Relaxed structures: GaAl2P2As

In GaAl2P2As, every P atom was replaced by N or Sb. Each began in the structure of GaAl2P2As, and the atoms and the lattice relaxed within its symmetry.

GaAl2P2As (I-4m2), relaxed in r2SCAN (GPAW):
{"group": "I-4m2", "cell": {"a": 3.924, "c": 16.63}, "sites": [["Al", "4e", 0, 0, 0.337], ["As", "2c", 0, 0.5, 0.25], ["Ga", "2a", 0, 0, 0], ["P", "4f", 0, 0.5, 0.582]]}

GaAl2P2As (I-4m2), relaxed in BLYP+D3 (SIESTA):
{"group": "I-4m2", "cell": {"a": 3.976, "c": 16.845}, "sites": [["Al", "4e", 0, 0, 0.3371], ["As", "2c", 0, 0.5, 0.25], ["Ga", "2a", 0, 0, 0], ["P", "4f", 0, 0.5, 0.5823]]}

GaAl2N2As (I-4m2), relaxed in PBEsol (VASP):
{"group": "I-4m2", "cell": {"a": 3.394, "c": 14.715}, "sites": [["Al", "4e", 0, 0, 0.3619], ["As", "2c", 0, 0.5, 0.25], ["Ga", "2a", 0, 0, 0], ["N", "4f", 0, 0.5, 0.5723]]}

GaAl2Sb2As (I-4m2), relaxed in BLYP+D3 (SIESTA):
{"group": "I-4m2", "cell": {"a": 4.325, "c": 18.245}, "sites": [["Al", "4e", 0, 0, 0.3255], ["As", "2c", 0, 0.5, 0.25], ["Ga", "2a", 0, 0, 0], ["Sb", "4f", 0, 0.5, 0.5876]]}
